Computed properties of WZrSTe3 (P3m1)

WZrSTe3 was modelled from WMoSTe3 (P3m1; itself made from MoTe2 by substitution) by replacing Mo by Zr.

The DFT code relaxed the cell in rVV10, with the DFT code's soft PAW datasets, plane waves to 420 eV, Gaussian smearing of 0.1 eV.

Computing times, on virtual CPUs of a shared Intel Xeon (Granite Rapids) server
Method | k-points | One run
rVV10 | 13×13×3 | 2.2 min on 1 CPU
One run is the wall time to compute the 6-atom cell from scratch, at fixed geometry with those k-points, plus any analysis of its bands, orbitals and charges, which differs between methods.

The density of states is a broadened average over interpolated bands, and can be 20% or more from the value at the Fermi level itself. The formation energy's elemental references include the S8 molecule. The geometry comes from the rVV10 functional, which tends to make lattice constants too large, by up to about 3%.

The crystal is trigonal (P3m1). Its primitive cell in extended XYZ format, in Å:
6
Lattice="3.1257 -1.8046 0 -3.1257 -1.8046 0 0 0 -13.9707" pbc="T T T"
S -1.042 -1.805 -8.818
Zr -1.042 -1.805 -3.591
Te 1.042 -1.805 -1.561
Te 1.042 -1.805 -5.613
Te -1.042 -1.805 -12.094
W 1.042 -1.805 -10.235

Property | rVV10
Formation energy (eV/atom) | −0.424
Volume per atom (Å³) | 26.27
Density of states at E_F (states/eV per atom) | 0.48

It has no band gap in rVV10, and the states at the Fermi level are mainly Te p and Zr d.